Crystal record: Li2HPSe4 (P1)

This crystal was derived from Ag2HPS4 (P1) by replacing Ag by Cu, then replacing S by Se, then replacing Cu by Li.

How was it computed?
We optimised the atoms and lattice with plane-wave r2SCAN in VASP. We then ran G0W0@r2SCAN (VASP) on the result.

Computing times, on virtual CPUs of a shared Intel Xeon server
Method | k-points | One run
r2SCAN (VASP) | 5×5×5 | not given
r2SCAN (GPAW) | 5×5×5 | 3.6 min on 2 CPUs
mBJ (VASP) | 5×5×5 | not given
MS-PBEl (VASP) | 5×5×5 | not given
HSE06 (VASP) | 3×3×3 | not given
LC-ωPBE (VASP) | 3×3×3 | not given
G0W0@r2SCAN (VASP) | 4×4×3 | not given
evGW@r2SCAN (VASP) | 2×2×2 | not given
One run is the wall time to compute the 8-atom cell from scratch, at fixed geometry with those k-points, plus any analysis of its bands, orbitals and charges, which differs between methods. Semilocal runs correct the energies, forces and stresses of HSE06 (VASP) for a coarse k-mesh, and a single run's time leaves them out.

The cell's proportions changed by 24% as it relaxed. The G0W0@r2SCAN gap is rough, as its basis and k-mesh aren't fully converged. The formation energy's elemental references include orthorhombic P.

Where are the atoms?
{"space_group": "P1 (No. 1)", "abc_angstrom": [5.75, 5.773, 6.573], "angles": [114.75, 113.92, 92.14], "sites": [["H", "1a", 0.5504, 0.4789, 0.8216], ["P", "1a", 0.7179, 0.2275, 0.4431], ["Se", "1a", 0.0735, 0.1972, 0.7197], ["Se", "1a", 0.3944, 0.8754, 0.2112], ["Se", "1a", 0.609, 0.5949, 0.6801], ["Se", "1a", 0.7912, 0.3495, 0.1972], ["Li", "1a", 0.0014, 0.0169, 0.9893], ["Li", "1a", 0.1831, 0.7671, 0.4617]]}

What does the calculation predict?
Method | Band gap (eV) | Formation energy (eV/atom) | Volume per atom (Å³) | Harmonic-mean electron mass (m_e)
r2SCAN | 2.05 | −0.599 | 21.93 | 1.214
G0W0@r2SCAN | 3.30 | n/a | n/a | n/a

In r2SCAN the gap is indirect; the valence edge is mainly Se p; the conduction edge is mainly Se p and P s. evGW@r2SCAN tends to overestimate gaps. The self-consistent evGW@r2SCAN in the program VASP gives a band gap of 3.76 eV. LC-ωPBE typically makes a semiconductor's gap 4.5 eV too wide. The hybrid LC-ωPBE in the program VASP disagrees on the band gap, giving 7.70 eV.

What is known of its stability?
At 0 K, the machine-learned potential PET-OMat-S finds a vibration that is very soft or unstable.